Relaxed structures: Co3SnC

In Co3SnC, one C atom in 7 was replaced by B or Si. All runs used one cell of 35 atoms, in which the atoms and the lattice relaxed.

Co3SnC (Pm-3m), spin-polarized, relaxed in PBEsol:
{"group": "Pm-3m", "cell": {"a": 3.791}, "sites": [["C", "1b", 0.5, 0.5, 0.5], ["Co", "3c", 0, 0.5, 0.5], ["Sn", "1a", 0, 0, 0]]}

B substituting for C in Co3SnC (Pm-3m), 1 in 7, spin-polarized, relaxed in PBEsol:
{"group": "R-3", "cell": {"a": 14.194, "c": 6.573}, "sites": [["B", "3b", 0, 0, 0.5], ["C", "18f", 0.0481, 0.2393, 0.1644], ["Co", "9e", 0, 0.5, 0], ["Co", "18f", 0.0234, 0.6197, 0.3359], ["Co", "18f", 0.0243, 0.1218, 0.3277], ["Co", "18f", 0.0719, 0.856, 0.0002], ["Sn", "3a", 0, 0, 0], ["Sn", "18f", 0.0473, 0.2362, 0.6649]]}

B substituting for C in Co3SnC (Pm-3m), 1 in 7, spin-polarized, relaxed in r2SCAN (doubtful):
{"group": "R-3", "cell": {"a": 14.334, "c": 6.634}, "sites": [["B", "3b", 0, 0, 0.5], ["C", "18f", 0.0483, 0.2396, 0.1639], ["Co", "9e", 0, 0.5, 0], ["Co", "18f", 0.0238, 0.6197, 0.3356], ["Co", "18f", 0.0241, 0.1215, 0.3284], ["Co", "18f", 0.0716, 0.856, 0.0003], ["Sn", "3a", 0, 0, 0], ["Sn", "18f", 0.0472, 0.2361, 0.6649]]}

Si substituting for C in Co3SnC (Pm-3m), 1 in 7, spin-polarized, relaxed in PBEsol:
{"group": "R-3", "cell": {"a": 14.094, "c": 6.933}, "sites": [["C", "18f", 0.0507, 0.2459, 0.1506], ["Co", "9e", 0, 0.5, 0], ["Co", "18f", 0.0255, 0.121, 0.2718], ["Co", "18f", 0.0341, 0.6263, 0.3264], ["Co", "18f", 0.0801, 0.8433, 0.9955], ["Si", "3b", 0, 0, 0.5], ["Sn", "3a", 0, 0, 0], ["Sn", "18f", 0.0436, 0.2269, 0.6589]]}

Si substituting for C in Co3SnC (Pm-3m), 1 in 7, spin-polarized, relaxed in r2SCAN (doubtful):
{"group": "R-3", "cell": {"a": 14.239, "c": 6.989}, "sites": [["C", "18f", 0.0504, 0.2454, 0.1527], ["Co", "9e", 0, 0.5, 0], ["Co", "18f", 0.0256, 0.1212, 0.2717], ["Co", "18f", 0.032, 0.6254, 0.3275], ["Co", "18f", 0.0778, 0.8439, 0.9978], ["Si", "3b", 0, 0, 0.5], ["Sn", "3a", 0, 0, 0], ["Sn", "18f", 0.0445, 0.2268, 0.6566]]}
